Crystal record: PbZnTiO4 (I4mm)

PbZnTiO4 was derived from SrCuTiO4 (I4mm; itself made from La2CuO4 by substitution) by replacing Sr by Pb, then replacing Cu by Zn.

How was it computed?
Structure relaxed by rev-vdW-DF2 in the program VASP. Also run on that structure: SCAN (VASP).

Computing times, on virtual CPUs of a shared server
Method | k-points | One run
rev-vdW-DF2 (VASP) | 10×10×10 | 1.7 min on 8 CPUs
SCAN (VASP) | 10×10×10 | 6.5 min on 8 CPUs
One run is the wall time to compute the 7-atom cell from scratch, at fixed geometry with those k-points, plus any analysis of its bands, orbitals and charges, which differs between methods.

A machine-learned potential finds that this structure, once disturbed, distorts and gains at least 325 meV per atom. Spin-orbit coupling is left out of the properties listed below, though the crystal holds Pb.

Where are the atoms?
The crystal is tetragonal (I4mm). Its primitive cell in POSCAR format:
PbZnTiO4
1.0
0 -3.6731 0
-3.6731 0 0
1.8366 -1.8366 -6.9772
O Ti Zn Pb
4 1 1 1
Direct
0.9488 0.5512 0.1024
0.4488 0.0512 0.1024
0.7801 0.7199 0.4398
0.2801 0.2199 0.4398
0.3634 0.6366 0.2733
0.9945 0.0055 0.0109
0.6843 0.3157 0.6315

Ti has 8 O at 2.17 to 2.19 Å; Zn has 4 O at 1.94 Å; Pb has 4 O at 2.27 Å.

What does the calculation predict?
Property | Method and value
Band gap (eV) | rev-vdW-DF2 gives 0.28, SCAN gives 0.55
Formation energy (eV/atom) | rev-vdW-DF2 gives −1.795
Volume per atom (Å³) | rev-vdW-DF2 gives 13.45
Harmonic-mean hole mass (m_e) | SCAN gives 1.00